Computed properties of Mo2CuRuNi2Ga2 (C222)

Mo2CuRuNi2Ga2 was built from VRuNiGa (I-4m2) by replacing 50% of the Ru by Cu in an ordered pattern, then replacing V by Mo.

How was it computed?
The DFT code relaxed the cell in PBEsol, with the DFT code's soft PAW datasets, plane waves to 420 eV, Gaussian smearing of 0.1 eV. A copy was also relaxed with the machine-learned potential PET-OMat-S and r2SCAN.

Computing times, on virtual CPUs of a shared AMD EPYC server
Method | k-points | One run
PBEsol | 9×9×7 | 71 s on 1 CPU
r2SCAN | 9×9×7 | 66 s on 1 CPU
PET-OMat-S | n/a | under 1 s on 1 CPU
PBEsol+DMFT (w2dynamics) | 8×8×6 | not given
One run is the wall time to compute the 8-atom cell from scratch, at fixed geometry with those k-points, plus any analysis of its bands, orbitals and charges, which differs between methods. DMFT's k-points and times are for primitive cells, which can have fewer atoms, and one run covers its bands and all the iterations of its loop.

The properties listed below are for a state with no moment on Ni. The density of states is a broadened average over interpolated bands, and can be 20% or more from the value at the Fermi level itself.

Where are the atoms?
The crystal is orthorhombic (C222). Its primitive cell in JSON:
{"lattice_angstrom": [[-1.8724, 1.8724, 3.6982], [1.8724, -1.8724, 3.6982], [3.7576, 3.7576, 0.0]], "species": ["Mo", "Mo", "Ni", "Ni", "Ga", "Ga", "Cu", "Ru"], "fractional": [[0.0, 0.0, 0.9897], [0.5, 0.5, 0.5103], [0.0, 0.5, 0.25], [0.5, 0.0, 0.75], [0.5, 0.5, 0.0133], [0.0, 0.0, 0.4867], [0.5, 0.0, 0.25], [0.0, 0.5, 0.75]]}

What is known of its stability?
At 0 K, PBEsol finds no imaginary vibration at the zone centre.

What does the calculation predict?
Formation energy (eV/atom): PBEsol gives −0.061, PET-OMat-S gives −0.043, r2SCAN gives −0.036
Volume per atom (Å³): PBEsol gives 13.01, PET-OMat-S gives 13.48, r2SCAN gives 13.18
Bulk modulus (GPa): PBEsol gives 220, PET-OMat-S gives 188, r2SCAN gives 216
Density of states at E_F (states/eV per atom): PBEsol gives 0.79, r2SCAN gives 0.71

It has no band gap in PBEsol, and the states at the Fermi level are mainly Mo d and Ni d. Dynamical mean-field theory (PBEsol+DMFT in w2dynamics; U = 3.2 eV and J = 0.53 eV on Mo d; U = 8.5 eV and J = 0.93 eV on Ni d; U = 4.7 eV and J = 0.62 eV on Ru d) describes the paramagnet at 600 K. Such results depend on U and J. The paramagnet is a Fermi liquid. It has a mass enhancement of 1.3 and no large unscreened d moment.